Cu2AlBSe4 (I-4)

Cu2AlBSe4 was built from CuBSe2 (I-42d) by replacing 50% of the B by Al in an ordered pattern.

Structure relaxed by LDA in the program VASP. Also run on that structure: the hybrid PBEsol0 (VASP) and MS2 (GPAW). Relaxed separately: the machine-learned potential PET-OMat-S.

Computing times, on virtual CPUs of a shared server
Method | k-points | One run
LDA (VASP) | 7×7×7 | not given
MS2 (GPAW) | 7×7×7 | 5.5 min on 4 CPUs
PBEsol0 (VASP) | 4×4×4 | not given
PET-OMat-S | n/a | under 1 s on 1 CPU
One run is the wall time to compute the 8-atom cell from scratch, at fixed geometry with those k-points, plus any analysis of its bands, orbitals and charges, which differs between methods.

{"space_group": "I-4 (No. 82)", "abc_angstrom": [5.33, 5.33, 10.39], "angles": [90, 90, 90], "sites": [["Al", "2b", 0, 0, 0.5], ["B", "2d", 0.5, 0, 0.25], ["Cu", "2a", 0, 0, 0], ["Cu", "2c", 0, 0.5, 0.25], ["Se", "8g", 0.2709, 0.2211, 0.1362]]}

Al has 4 Se at 2.39 Å; Cu has 4 Se at 2.34 to 2.39 Å; B has 4 Se at 2.07 Å.

Property | Method and value
Band gap (eV) | LDA gives 1.51, PBEsol0 gives 3.23, MS2 gives 1.79
Formation energy (eV/atom) | LDA gives −0.365, PET-OMat-S gives −0.352
Volume per atom (Å³) | LDA gives 18.45, PET-OMat-S gives 19.67
Bulk modulus (GPa) | PET-OMat-S gives 74

In LDA the gap is direct; the valence edge is mainly Cu d and Se p.

At 0 K, LDA finds no imaginary vibration at the zone centre. Its LDA energy of mixing from CuBSe2 and CuAlSe2 in the I-42d structure is +14 meV/atom.